Computed properties of GeSc2Se2Te2 (C2)

GeSc2Se2Te2 was modelled from GeSb2Se2Te2 (Imm2; itself made from GeSb2Te4 by substitution) by replacing Sb by Sc, then rearranging the Ge and Sc atoms into a pattern of space group C2.

PBEsol: plane-wave DFT (our DFT code), gave the structure
HSE06: hybrid DFT (VASP), at the PBEsol geometry
PET-OMat-S: machine-learned potential, relaxed for itself

Computing times, on virtual CPUs of a shared Intel Xeon (Granite Rapids) server
Method | k-points | One run
PBEsol (our DFT code) | 4×4×3 | 4.1 min on 1 CPU
MS2 (GPAW) | 4×4×3 | not given
HSE06 (VASP) | 2×2×2 | not given
PET-OMat-S | n/a | under 1 s on 1 CPU
One run is the wall time to compute the 14-atom cell from scratch, at fixed geometry with those k-points, plus any analysis of its bands, orbitals and charges, which differs between methods.

Spin-orbit coupling is left out of the properties listed below, though the crystal holds Te.

data_GeSc2Se2Te2
_symmetry_space_group_name_H-M 'C2'
_symmetry_Int_Tables_number 5
_cell_length_a 7.904
_cell_length_b 11.206
_cell_length_c 8.074
_cell_angle_alpha 90
_cell_angle_beta 91.38
_cell_angle_gamma 90
loop_
_atom_site_label
_atom_site_fract_x
_atom_site_fract_y
_atom_site_fract_z
Ge1 0 0.0327 0
Sc1 0 0.5116 0.5
Se1 0.2488 0.4885 0.2633
Se2 0 0.2496 0
Se3 0 0.7487 0.5
Ge2 0 0.5118 0
Sc2 0 0.9883 0.5
Sc3 0.2491 0.2511 0.2502
Te1 0.2498 0.9901 0.2492
Te2 0 0.7506 0
Te3 0 0.2473 0.5

Sc has 3 Se at 2.66 to 2.79 and 3 Te at 2.81 to 2.96 Å; Ge has 3 Se at 2.43 to 2.98 and 3 Te at 2.68 to 3.16 Å.

At 0 K, PET-OMat-S finds it unstable, with imaginary vibration at the zone centre (down to 52i cm⁻¹). In PBEsol another ordering, of space group Imm2, lies 2 meV/atom lower.

Band gap (eV): PBEsol gives 0.22, HSE06 gives 0.80
Formation energy (eV/atom): PBEsol gives −0.987, PET-OMat-S gives −0.977
Volume per atom (Å³): PBEsol gives 25.53, PET-OMat-S gives 27.07